Relaxed structures: In3GaS4Te2

One point defect at a time was put into In3GaS4Te2: Te-on-S antisite (site 2 of 4); In vacancy (site 3 of 3); S interstitial. The perfect cell has 30 atoms. Its lattice was held, and the atoms relaxed.

A neutral Te-on-S antisite (site 2 of 4) in In3GaS4Te2 (Cm), 30-atom cell, relaxed in r2SCAN:
30
Lattice="6.8573 -6.0361 -0.0889 6.8573 6.0361 -0.0889 -4.9585 0 10.8341" pbc="T T T"
Ga 8.538 -2.017 0.732
Te 4.331 0 0.727
Ga 8.538 2.017 0.732
Te 4.322 -3.999 0.791
Ga 1.692 0 0.812
Te 4.322 3.999 0.791
S 8.011 -4.031 1.987
S 8.012 0 1.989
S 8.011 4.031 1.987
Te 5.123 -2.025 3.731
Te 5.123 2.025 3.731
Te -1.759 0 3.878
In 9.284 0 4.21
In 2.462 -2.017 4.271
In 2.462 2.017 4.271
S 8.711 -2.024 5.626
S 8.711 2.024 5.626
S 1.869 0 5.69
In 6.24 -2.082 6.177
In 6.24 2.082 6.177
In -0.589 0 6.304
S -1.099 -1.976 7.744
S -1.099 1.976 7.744
Te 5.289 0 7.777
S 2.631 -2.041 9.569
S 2.631 2.041 9.569
S -4.221 0 9.654
In 0.224 -2.027 9.862
In 7.112 0 9.873
In 0.224 2.027 9.862

A neutral Te-on-S antisite (site 2 of 4) in In3GaS4Te2 (Cm), 30-atom cell, relaxed in PBEsol:
30
Lattice="6.7374 -5.9626 -0.0765 6.7374 5.9626 -0.0765 -4.8541 0 10.6871" pbc="T T T"
Ga 8.402 -1.992 0.735
Ga 8.402 1.992 0.735
Ga 1.666 0 0.794
Te 4.303 0 0.795
Te 4.3 -3.952 0.852
Te 4.3 3.952 0.852
S 7.803 -3.981 1.978
S 7.803 0 1.979
S 7.803 3.981 1.978
Te 5.077 -2.001 3.644
Te 5.077 2.001 3.644
Te -1.688 0 3.764
In 2.417 -1.996 4.204
In 9.119 0 4.157
In 2.417 1.996 4.204
S 8.602 -1.997 5.613
S 8.602 1.997 5.613
S 1.891 0 5.663
In 6.128 -2.042 6.124
In 6.128 2.042 6.124
In -0.571 0 6.221
S -1.146 -1.95 7.661
Te 5.097 0 7.717
S -1.146 1.95 7.661
S 2.648 -2.021 9.396
S 2.648 2.021 9.396
S -4.099 0 9.464
In 0.247 -2.001 9.725
In 7.001 0 9.732
In 0.247 2.001 9.725

A neutral In vacancy (site 3 of 3) in In3GaS4Te2 (Cm), 30-atom cell, relaxed in r2SCAN:
29
Lattice="6.8573 -6.0361 -0.0889 6.8573 6.0361 -0.0889 -4.9585 0 10.8341" pbc="T T T"
Te 11.164 -1.607 0.391
Te 11.164 1.607 0.391
Ga 8.613 -1.99 0.732
Ga 1.609 0 0.693
Ga 8.613 1.99 0.732
Te 4.257 0 0.796
S 8.07 -3.973 1.985
S 7.961 0 2.043
S 8.07 3.973 1.985
Te 5.132 -2.883 3.764
Te 5.132 2.883 3.764
Te -1.755 0 3.982
In 2.461 -2.138 4.211
In 9.132 0 4.239
In 2.461 2.138 4.211
S 2.053 0 5.545
S 8.682 -1.996 5.664
S 8.682 1.996 5.664
In 6.196 -1.995 6.232
In 6.196 1.995 6.232
In -0.339 0 6.459
S 5.493 0 7.392
S -0.972 -1.99 7.777
S -0.972 1.99 7.777
S 2.602 -1.983 9.618
S 2.602 1.983 9.618
S 8.896 0 9.825
In 0.234 -2.157 10.026
In 0.234 2.157 10.026

A neutral In vacancy (site 3 of 3) in In3GaS4Te2 (Cm), 30-atom cell, relaxed in PBEsol:
29
Lattice="6.7374 -5.9626 -0.0765 6.7374 5.9626 -0.0765 -4.8541 0 10.6871" pbc="T T T"
Te 11.021 -1.565 0.428
Te 11.021 1.565 0.428
Ga 1.535 0 0.743
Ga 8.464 -1.96 0.759
Te 4.183 0 0.825
Ga 8.464 1.96 0.759
S 7.868 -3.937 2.016
S 7.868 3.937 2.016
S 7.75 0 2.05
Te 5.096 -2.844 3.624
Te 5.096 2.844 3.624
Te -1.668 0 3.825
In 2.46 -2.102 4.182
In 9.01 0 4.193
In 2.46 2.102 4.182
S 2.091 0 5.558
S 8.597 -1.969 5.657
S 8.597 1.969 5.657
In 6.098 -1.967 6.122
In 6.098 1.967 6.122
In -0.336 0 6.334
S 5.388 0 7.324
S -1.024 -1.966 7.663
S -1.024 1.966 7.663
S 2.609 -1.968 9.464
S 2.609 1.968 9.464
S 8.615 0 9.793
In 0.242 -2.12 9.858
In 0.242 2.12 9.858

A neutral S interstitial in In3GaS4Te2 (Cm), 30-atom cell, relaxed in r2SCAN:
31
Lattice="6.8573 -6.0361 -0.0889 6.8573 6.0361 -0.0889 -4.9585 0 10.8341" pbc="T T T"
Ga 8.633 1.969 0.532
Te 4.404 -4.086 0.621
Ga 8.681 -2.077 0.648
Ga 1.776 -0.086 0.621
Te 4.404 -0.067 0.621
Te 4.461 3.959 0.885
S 8.123 3.959 1.737
S 8.061 -4.121 1.845
S 8.061 -0.033 1.845
Te 4.91 -5.08 3.939
Te 4.91 0.926 3.939
Te 4.648 -2.077 3.97
In 9.157 0.055 4.129
In 2.3 1.827 4.218
In 1.647 -2.077 4.41
S 5.969 3.959 4.465
S 8.665 -2.077 5.395
S 8.586 1.855 5.774
S 1.729 0.027 5.863
In 6.099 2.074 6.233
In 6.225 -2.077 6.289
In -0.758 -0.192 6.322
S 5.776 -0.09 7.704
S -1.082 1.972 7.793
S -1.25 -2.077 7.972
S 2.684 1.92 9.399
S 2.797 -2.077 9.475
S -4.173 -0.037 9.488
In 0.402 -2.077 9.798
In 7.169 -0.137 9.762
In 0.312 2.019 9.851

A neutral S interstitial in In3GaS4Te2 (Cm), 30-atom cell, relaxed in PBEsol:
31
Lattice="6.7374 -5.9626 -0.0765 6.7374 5.9626 -0.0765 -4.8541 0 10.6871" pbc="T T T"
Ga 8.486 1.943 0.522
Ga 1.749 -0.084 0.598
Te 4.366 -4.032 0.668
Ga 8.557 -2.052 0.657
Te 4.366 -0.071 0.668
Te 4.442 3.911 0.97
S 7.908 3.911 1.712
S 7.861 -4.073 1.832
S 7.861 -0.03 1.832
Te 4.877 -5.045 3.85
Te 4.592 -2.052 3.836
Te 4.877 0.942 3.85
In 9 0.056 4.084
In 2.263 1.803 4.161
In 1.635 -2.052 4.351
S 5.831 3.911 4.413
S 8.547 -2.052 5.386
S 1.745 0.018 5.831
S 8.482 1.842 5.755
In 6.096 -2.052 6.193
In 5.995 2.036 6.201
In -0.742 -0.177 6.277
S 5.598 -0.1 7.644
S -1.14 1.959 7.721
S -1.279 -2.052 7.909
S 2.678 1.885 9.219
S 2.829 -2.052 9.309
S -4.059 -0.026 9.296
In 7.061 -0.153 9.646
In 0.447 -2.052 9.656
In 0.323 2.012 9.723
